Relaxed structures: K2HfTaO6

In K2HfTaO6, one K atom in 8 was replaced by Ca, Y or Cs. All runs used one cell of 40 atoms, in which the atoms and the lattice relaxed.

K2HfTaO6 (Fm-3m), relaxed in r2SCAN+SOC:
{"group": "Fm-3m", "cell": {"a": 8.138}, "sites": [["Hf", "4a", 0, 0, 0], ["K", "8c", 0.25, 0.25, 0.25], ["O", "24e", 0, 0, 0.2558], ["Ta", "4b", 0, 0, 0.5]]}

Ca substituting for K in K2HfTaO6 (Fm-3m), 1 in 8, relaxed in r2SCAN:
{"group": "P-43m", "cell": {"a": 8.122}, "sites": [["Ca", "1a", 0, 0, 0], ["Hf", "4e", 0.2502, 0.2502, 0.7498], ["K", "1b", 0.5, 0.5, 0.5], ["K", "3c", 0, 0.5, 0.5], ["K", "3d", 0, 0, 0.5], ["O", "12i", 0.0047, 0.2422, 0.2422], ["O", "12i", 0.2474, 0.2474, 0.4934], ["Ta", "4e", 0.2506, 0.2506, 0.2506]]}

Ca substituting for K in K2HfTaO6 (Fm-3m), 1 in 8, relaxed in PBEsol:
{"group": "P-43m", "cell": {"a": 8.107}, "sites": [["Ca", "1a", 0, 0, 0], ["Hf", "4e", 0.2502, 0.2502, 0.7498], ["K", "1b", 0.5, 0.5, 0.5], ["K", "3c", 0, 0.5, 0.5], ["K", "3d", 0, 0, 0.5], ["O", "12i", 0.0046, 0.242, 0.242], ["O", "12i", 0.2472, 0.2472, 0.4936], ["Ta", "4e", 0.2505, 0.2505, 0.2505]]}

Ca substituting for K in K2HfTaO6 (Fm-3m), 1 in 8, relaxed in HSE06:
{"group": "P-43m", "cell": {"a": 8.123}, "sites": [["Ca", "1a", 0, 0, 0], ["Hf", "4e", 0.2502, 0.2502, 0.7498], ["K", "1b", 0.5, 0.5, 0.5], ["K", "3c", 0, 0.5, 0.5], ["K", "3d", 0, 0, 0.5], ["O", "12i", 0.005, 0.2417, 0.2417], ["O", "12i", 0.2471, 0.2471, 0.4929], ["Ta", "4e", 0.2509, 0.2509, 0.2509]]}

Ca substituting for K in K2HfTaO6 (Fm-3m), 1 in 8, relaxed in HISS:
{"group": "P-43m", "cell": {"a": 8.093}, "sites": [["Ca", "1a", 0, 0, 0], ["Hf", "4e", 0.2505, 0.2505, 0.7495], ["K", "1b", 0.5, 0.5, 0.5], ["K", "3c", 0, 0.5, 0.5], ["K", "3d", 0, 0, 0.5], ["O", "12i", 0.0051, 0.2415, 0.2415], ["O", "12i", 0.2471, 0.2471, 0.4928], ["Ta", "4e", 0.2508, 0.2508, 0.2508]]}

Y substituting for K in K2HfTaO6 (Fm-3m), 1 in 8, relaxed in r2SCAN:
{"group": "Cmm2", "cell": {"a": 11.445, "b": 11.484, "c": 8.121}, "sites": [["Hf", "4d", 0.2487, 0, 0.9973], ["Hf", "4e", 0, 0.2531, 0.4968], ["K", "2a", 0, 0, 0.2433], ["K", "2b", 0, 0.5, 0.2426], ["K", "2b", 0, 0.5, 0.7518], ["K", "4c", 0.25, 0.25, 0.2483], ["K", "4c", 0.25, 0.25, 0.7512], ["O", "4d", 0.2214, 0, 0.746], ["O", "4d", 0.248, 0.5, 0.259], ["O", "4e", 0, 0.2239, 0.7553], ["O", "4e", 0, 0.2549, 0.2454], ["O", "8f", 0.1179, 0.1149, 0.5069], ["O", "8f", 0.1216, 0.3722, 0.9885], ["O", "8f", 0.1221, 0.1274, 0.0084], ["O", "8f", 0.1314, 0.3765, 0.5137], ["Ta", "4d", 0.2469, 0.5, 0.4959], ["Ta", "4e", 0, 0.2492, 0.9993], ["Y", "2a", 0, 0, 0.69]]}

Y substituting for K in K2HfTaO6 (Fm-3m), 1 in 8, relaxed in PBEsol:
{"group": "Cmm2", "cell": {"a": 11.42, "b": 11.461, "c": 8.101}, "sites": [["Hf", "4d", 0.2486, 0, 0.9969], ["Hf", "4e", 0, 0.2533, 0.497], ["K", "2a", 0, 0, 0.2425], ["K", "2b", 0, 0.5, 0.2414], ["K", "2b", 0, 0.5, 0.7519], ["K", "4c", 0.25, 0.25, 0.2481], ["K", "4c", 0.25, 0.25, 0.7515], ["O", "4d", 0.2184, 0, 0.7461], ["O", "4d", 0.247, 0.5, 0.2587], ["O", "4e", 0, 0.221, 0.7552], ["O", "4e", 0, 0.2561, 0.2457], ["O", "8f", 0.1177, 0.1149, 0.5054], ["O", "8f", 0.1214, 0.3726, 0.9868], ["O", "8f", 0.1229, 0.128, 0.011], ["O", "8f", 0.1315, 0.3762, 0.5159], ["Ta", "4d", 0.2471, 0.5, 0.4961], ["Ta", "4e", 0, 0.2489, 0.9989], ["Y", "2a", 0, 0, 0.6863]]}

Y substituting for K in K2HfTaO6 (Fm-3m), 1 in 8, relaxed in HSE06:
{"group": "Cmm2", "cell": {"a": 11.444, "b": 11.485, "c": 8.123}, "sites": [["Hf", "4d", 0.2485, 0, 0.9973], ["Hf", "4e", 0, 0.2533, 0.4969], ["K", "2a", 0, 0, 0.243], ["K", "2b", 0, 0.5, 0.2425], ["K", "2b", 0, 0.5, 0.7518], ["K", "4c", 0.25, 0.25, 0.2481], ["K", "4c", 0.25, 0.25, 0.7513], ["O", "4d", 0.2204, 0, 0.7457], ["O", "4d", 0.2486, 0.5, 0.2597], ["O", "4e", 0, 0.2235, 0.7554], ["O", "4e", 0, 0.2547, 0.2451], ["O", "8f", 0.1174, 0.1144, 0.5079], ["O", "8f", 0.1214, 0.3721, 0.9883], ["O", "8f", 0.1221, 0.1277, 0.0078], ["O", "8f", 0.1318, 0.3767, 0.5136], ["Ta", "4d", 0.2466, 0.5, 0.4957], ["Ta", "4e", 0, 0.2492, 0.9999], ["Y", "2a", 0, 0, 0.6886]]}

Y substituting for K in K2HfTaO6 (Fm-3m), 1 in 8, relaxed in HISS:
{"group": "Cmm2", "cell": {"a": 11.403, "b": 11.442, "c": 8.089}, "sites": [["Hf", "4d", 0.2489, 0, 0.998], ["Hf", "4e", 0, 0.2534, 0.4972], ["K", "2a", 0, 0, 0.2436], ["K", "2b", 0, 0.5, 0.2432], ["K", "2b", 0, 0.5, 0.7513], ["K", "4c", 0.25, 0.25, 0.2488], ["K", "4c", 0.25, 0.25, 0.751], ["O", "4d", 0.22, 0, 0.7455], ["O", "4d", 0.2479, 0.5, 0.2594], ["O", "4e", 0, 0.2225, 0.7553], ["O", "4e", 0, 0.2551, 0.2446], ["O", "8f", 0.1177, 0.1144, 0.5071], ["O", "8f", 0.1213, 0.372, 0.9875], ["O", "8f", 0.1219, 0.1275, 0.0077], ["O", "8f", 0.1318, 0.3768, 0.514], ["Ta", "4d", 0.247, 0.5, 0.4961], ["Ta", "4e", 0, 0.249, 0.0001], ["Y", "2a", 0, 0, 0.6914]]}

Cs substituting for K in K2HfTaO6 (Fm-3m), 1 in 8, relaxed in r2SCAN:
{"group": "P-43m", "cell": {"a": 8.169}, "sites": [["Cs", "1a", 0, 0, 0], ["Hf", "4e", 0.2507, 0.2507, 0.7493], ["K", "1b", 0.5, 0.5, 0.5], ["K", "3c", 0, 0.5, 0.5], ["K", "3d", 0, 0, 0.5], ["O", "12i", 0.007, 0.2551, 0.2551], ["O", "12i", 0.2521, 0.2521, 0.495], ["Ta", "4e", 0.2517, 0.2517, 0.2517]]}

Cs substituting for K in K2HfTaO6 (Fm-3m), 1 in 8, relaxed in PBEsol:
{"group": "P-43m", "cell": {"a": 8.152}, "sites": [["Cs", "1a", 0, 0, 0], ["Hf", "4e", 0.2505, 0.2505, 0.7495], ["K", "1b", 0.5, 0.5, 0.5], ["K", "3c", 0, 0.5, 0.5], ["K", "3d", 0, 0, 0.5], ["O", "12i", 0.0068, 0.2548, 0.2548], ["O", "12i", 0.252, 0.252, 0.4952], ["Ta", "4e", 0.2516, 0.2516, 0.2516]]}

Cs substituting for K in K2HfTaO6 (Fm-3m), 1 in 8, relaxed in r2SCAN+SOC:
{"group": "P-43m", "cell": {"a": 8.166}, "sites": [["Cs", "1a", 0, 0, 0], ["Hf", "4e", 0.2508, 0.2508, 0.7492], ["K", "1b", 0.5, 0.5, 0.5], ["K", "3c", 0, 0.5, 0.5], ["K", "3d", 0, 0, 0.5], ["O", "12i", 0.007, 0.2551, 0.2551], ["O", "12i", 0.2521, 0.2521, 0.495], ["Ta", "4e", 0.2517, 0.2517, 0.2517]]}

Cs substituting for K in K2HfTaO6 (Fm-3m), 1 in 8, relaxed in HSE06:
{"group": "P-43m", "cell": {"a": 8.169}, "sites": [["Cs", "1a", 0, 0, 0], ["Hf", "4e", 0.2507, 0.2507, 0.7493], ["K", "1b", 0.5, 0.5, 0.5], ["K", "3c", 0, 0.5, 0.5], ["K", "3d", 0, 0, 0.5], ["O", "12i", 0.0073, 0.2548, 0.2548], ["O", "12i", 0.252, 0.252, 0.4946], ["Ta", "4e", 0.2515, 0.2515, 0.2515]]}

Cs substituting for K in K2HfTaO6 (Fm-3m), 1 in 8, relaxed in HISS:
{"group": "P-43m", "cell": {"a": 8.138}, "sites": [["Cs", "1a", 0, 0, 0], ["Hf", "4e", 0.2506, 0.2506, 0.7494], ["K", "1b", 0.5, 0.5, 0.5], ["K", "3c", 0, 0.5, 0.5], ["K", "3d", 0, 0, 0.5], ["O", "12i", 0.0075, 0.2548, 0.2548], ["O", "12i", 0.252, 0.252, 0.4945], ["Ta", "4e", 0.2516, 0.2516, 0.2516]]}
